Computed properties of SnGa4O7 (Pmn21)

The starting structure is a calculated one from the Alexandria database (agm006044973).

How was it computed?
We optimised the atoms and lattice with plane-wave HSE06 in our DFT code, keeping the symmetry. For comparison we relaxed it with the machine-learned potential MACE-MPA-0 and PBEsol (our DFT code).

Computing times, on virtual CPUs of a shared AMD EPYC server
Method | k-points | One run
HSE06 (our DFT code) | 2×4×4 | 95 s on 4 CPUs
HSE06 (VASP) | 1×3×3 | not given
PBEsol (our DFT code) | 2×4×4 | 64 s on 1 CPU
r2SCAN (our DFT code) | 2×4×4 | 95 s on 1 CPU
r2SCAN+rVV10 (our DFT code) | 2×4×4 | 68 s on 1 CPU
TASK (VASP) | 2×4×4 | not given
r2SCAN0 (VASP) | 1×2×2 | not given
MACE-MPA-0 | n/a | under 1 s on 1 CPU
One run is the wall time to compute the 24-atom cell from scratch, at fixed geometry with those k-points, plus any analysis of its bands, orbitals and charges, which differs between methods. Semilocal runs correct the energies, forces and stresses of HSE06 (VASP) for a coarse k-mesh, and a single run's time leaves them out.

What does the calculation predict?
Property | Method and value
Formation energy (eV/atom) | HSE06 gives −1.772, PBEsol gives −1.741
Bulk modulus (GPa) | MACE-MPA-0 gives 37, PBEsol gives 36
Shear modulus (GPa) | MACE-MPA-0 gives 24, PBEsol gives 21

What is known of its stability?
At 0 K, PBEsol finds no imaginary vibration at the zone centre.

Where are the atoms?
{"space_group": "Pmn21 (No. 31)", "abc_angstrom": [13.039, 5.361, 5.132], "angles": [90, 90, 90], "sites": [["O", "2a", 0, 0.3244, 0.1018], ["O", "4b", 0.1195, 0.8346, 0.0918], ["O", "4b", 0.1453, 0.1819, 0.659], ["O", "4b", 0.2223, 0.3622, 0.1685], ["Ga", "4b", 0.1202, 0.1699, 0.0012], ["Ga", "4b", 0.244, 0.6783, 0.0202], ["Sn", "2a", 0, 0.6664, 0.3318]]}

Ga has 4 O at 1.78 to 1.89 Å; Sn has 3 O at 2.18 Å.